Crystal record: Ba2InVO6 (P4/mmm)

The starting structure is that of BaSnO3 (Pm-3m), with Sn replaced by equal parts of In and V in one ordered arrangement.

How was it computed?
Structure relaxed by PBE in the program VASP. Relaxed separately: the machine-learned potential PET-OMAD-S.

Computing times, on virtual CPUs of a shared server
Method | k-points | One run
PBE (VASP) | 7×7×4 | 3.1 min on 1 CPU
r2SCAN (VASP) | 7×7×4 | 3.9 min on 2 CPUs
PET-OMAD-S | n/a | under 1 s on 1 CPU
One run is the wall time to compute the 10-atom cell from scratch, at fixed geometry with those k-points, plus any analysis of its bands, orbitals and charges, which differs between methods.

A machine-learned potential finds that this structure, once disturbed, distorts and gains at least 96 meV per atom. The density of states is a broadened average over interpolated bands, and can be 20% or more from the value at the Fermi level itself.

What does the calculation predict?
Property | PBE | PET-OMAD-S
Formation energy (eV/atom) | −2.324 | n/a
Volume per atom (Å³) | 14.15 | 13.50
Bulk modulus (GPa) | n/a | 139
Density of states at E_F (states/eV per atom) | 0.10 | n/a

It has no band gap in PBE, and the states at the Fermi level are mainly O p and V d.

What is known of its stability?
At 0 K, PET-OMAD-S finds it unstable, with imaginary vibration at the zone centre (down to 421i cm⁻¹).

Where are the atoms?
data_Ba2InVO6
_symmetry_space_group_name_H-M 'P4/mmm'
_symmetry_Int_Tables_number 123
_cell_length_a 4.127
_cell_length_b 4.127
_cell_length_c 8.306
_cell_angle_alpha 90
_cell_angle_beta 90
_cell_angle_gamma 90
loop_
_atom_site_label
_atom_site_fract_x
_atom_site_fract_y
_atom_site_fract_z
O1 0 0.5 0
O2 0 0 0.2168
O3 0 0.5 0.5
V1 0 0 0
In1 0 0 0.5
Ba1 0.5 0.5 0.25